Relaxed structures: Mg2Ge

Films of Mg2Ge with (111) faces were cut to different thicknesses. Each has the bulk's composition, and bare surfaces. The in-plane lattice was held at the bulk's, and all atoms relaxed.

The (111) surface of Mg2Ge (Fm-3m), 7.4 Å film, relaxed in r2SCAN (VASP):
6
Lattice="4.4935 0 0 -2.2467 3.8915 0 0 0 18.5152" pbc="T T F"
Mg 0 0 6.691
Ge 2.247 1.297 7.351
Mg 0 2.594 8.373
Mg 2.247 1.297 10.142
Ge 0 2.594 11.164
Mg 0 0 11.825

The (111) surface of Mg2Ge (Fm-3m), 7.4 Å film, relaxed in PBEsol (VASP):
6
Lattice="4.4968 0 0 -2.2484 3.8944 0 0 0 18.5152" pbc="T T F"
Mg 0 0 6.69
Ge 2.248 1.298 7.341
Mg 0 2.596 8.383
Mg 2.248 1.298 10.132
Ge 0 2.596 11.174
Mg 0 0 11.825
